Crystal record: Mg3Rh2Cu (P4/mmm)

The starting structure is a calculated one from the Open Quantum Materials Database.

Method
We optimised the atoms and lattice with plane-wave r2SCAN in our DFT code, keeping the symmetry. For comparison we relaxed it with the hybrid HSE06 (our DFT code).

Computing times, on virtual CPUs of a shared AMD EPYC server
Method | k-points | One run
r2SCAN (our DFT code) | 11×11×4 | 25 s on 1 CPU
rSCAN (VASP) | 11×11×4 | not given
HSE06 (our DFT code) | 9×9×3 | 37 s on 2 CPUs
One run is the wall time to compute the 6-atom cell from scratch, at fixed geometry with those k-points, plus any analysis of its bands, orbitals and charges, which differs between methods.

The plasma energy is the unscreened one, from the bands' slopes on the Fermi surface, which was sampled on a fine grid of its own, and not on the k-mesh. It is not the plasmon's energy, which is shifted by transitions between bands. Among metals that have been measured, Drude fits to optical data mostly come within 10% of such values for simple and noble metals. They are up to about 40% lower for transition metals and their compounds, and lower still for strongly correlated ones. The mean over directions is a root mean square. The resistivity is only the part that phonons cause in a perfect, ordered crystal, by the Boltzmann equation with harmonic phonons and no thermal expansion. In tests, half of 74 compounds measured 1.1 to 2 times r2SCAN's value, or 1.2 to 2.1 times PBEsol's, in part from their defects. A quarter measured more, carbides often several times as much, and a few about a third less than was computed. The mean over directions is the inverse of the mean conductivity, and is near a polycrystal's value. HSE06 tends to make a metal's bands too wide and its moments too large, so a GGA is often nearer to measurement.

Structure
The crystal is tetragonal (P4/mmm). Its primitive cell in extended XYZ format, in Å:
6
Lattice="3.1502 0 0 0 3.1502 0 0 0 8.984" pbc="T T T"
Mg 0 0 0
Mg 0 0 2.942
Mg 0 0 6.042
Cu 1.575 1.575 4.492
Rh 1.575 1.575 1.551
Rh 1.575 1.575 7.433

Stability
At 0 K, r2SCAN finds no imaginary vibration in a supercell of 192 atoms.

Properties
Property | r2SCAN | HSE06
Formation energy (eV/atom) | −0.373 | −0.495
Volume per atom (Å³) | 14.86 | 14.97
Resistivity from phonons at 300 K (mean over directions), in μΩ cm | 7.27 | n/a
Drude plasma energy (mean over directions), in eV | 5.40 | n/a

It has no band gap in r2SCAN. It has none in HSE06 either. VdW-DF2 in the program VASP disagrees on the volume per atom, giving 16.13 Å³.